Relaxed structures: LiNbO3

In LiNbO3, one Nb atom in 8 was replaced by K, Rh or La. All runs used one cell of 40 atoms, in which the atoms and the lattice relaxed.

K substituting for Nb in LiNbO3 (R-3), 1 in 8, spin-polarized, relaxed in PBEsol (VASP):
{"group": "R3", "cell": {"a": 10.523, "c": 14.492}, "sites": [["K", "3a", 0, 0, 0.5874], ["Li", "3a", 0, 0, 0.137], ["Li", "3a", 0, 0, 0.8155], ["Li", "9b", 0.0226, 0.4948, 0.8566], ["Li", "9b", 0.1627, 0.3437, 0.4696], ["Nb", "3a", 0, 0, 0.3561], ["Nb", "9b", 0.0023, 0.5117, 0.3621], ["Nb", "9b", 0.1619, 0.3355, 0.9873], ["O", "9b", 0.0012, 0.3059, 0.0825], ["O", "9b", 0.0045, 0.685, 0.934], ["O", "9b", 0.0089, 0.8417, 0.7469], ["O", "9b", 0.0164, 0.8301, 0.0789], ["O", "9b", 0.0477, 0.2573, 0.5822], ["O", "9b", 0.1487, 0.4726, 0.5864], ["O", "9b", 0.1564, 0.0144, 0.2628], ["O", "9b", 0.174, 0.1398, 0.4185]]}

Rh substituting for Nb in LiNbO3 (R-3), 1 in 8, spin-polarized, relaxed in PBEsol (VASP):
{"group": "R3", "cell": {"a": 10.34, "c": 14.14}, "sites": [["Li", "3a", 0, 0, 0.1434], ["Li", "3a", 0, 0, 0.8574], ["Li", "9b", 0.0036, 0.5011, 0.1422], ["Li", "9b", 0.1678, 0.8281, 0.1911], ["Nb", "3a", 0, 0, 0.3568], ["Nb", "9b", 0.0001, 0.5007, 0.644], ["Nb", "9b", 0.0041, 0.5012, 0.3539], ["O", "9b", 0.0049, 0.8484, 0.7446], ["O", "9b", 0.0064, 0.8183, 0.0757], ["O", "9b", 0.008, 0.3189, 0.0782], ["O", "9b", 0.0195, 0.1699, 0.5903], ["O", "9b", 0.0219, 0.6752, 0.5867], ["O", "9b", 0.1502, 0.4732, 0.5873], ["O", "9b", 0.1574, 0.0131, 0.2561], ["O", "9b", 0.1765, 0.1536, 0.4116], ["Rh", "3a", 0, 0, 0.6574]]}

La substituting for Nb in LiNbO3 (R-3), 1 in 8, relaxed in PBEsol (VASP):
40
Lattice="-5.3783 -3.0343 4.8726 5.3712 -3.1816 4.7702 -0.1311 5.8804 4.606" pbc="T T T"
Li 0.118 0.158 1.843
O 0.498 1.288 3.583
O 0.86 -1.431 3.84
O -1.802 -0.268 3.825
Nb -0.035 2.913 4.398
Nb -2.937 -1.686 4.61
Nb 2.54 -1.463 4.807
Nb -0.233 -0.171 4.982
O 4.299 -1.649 5.733
O 1.539 3.025 5.737
O -3.779 -0.301 5.892
O -0.895 4.218 5.91
O -3.375 -3.011 6.004
O 1.625 -0.292 6.02
O -0.6 1.396 6.002
O 2.091 -3.081 6.06
O -1.07 -1.428 6.065
Li 2.682 1.436 6.487
Li 0.083 -3.177 6.717
Li -2.875 1.271 6.844
Li 0.084 3.094 7.238
Li -2.85 -1.747 7.606
Li 2.612 -2.01 7.737
O 1.57 1.772 8.222
O 0.681 -2.164 8.319
O -2.207 0.033 8.329
O 2.804 2.573 8.263
La 0.022 -0.047 8.448
O -4.567 1.236 8.39
O -2.2 2.723 8.376
O 0.839 -4.78 8.491
O 3.533 -0.082 8.546
O -1.844 -3.333 8.599
Nb -0.082 -3.139 9.798
Nb -2.674 1.242 9.752
Nb 2.75 1.199 9.965
O 1.618 -0.109 10.512
O -0.984 1.17 10.457
O -0.803 -1.675 10.607
Li 0.103 -0.329 11.82
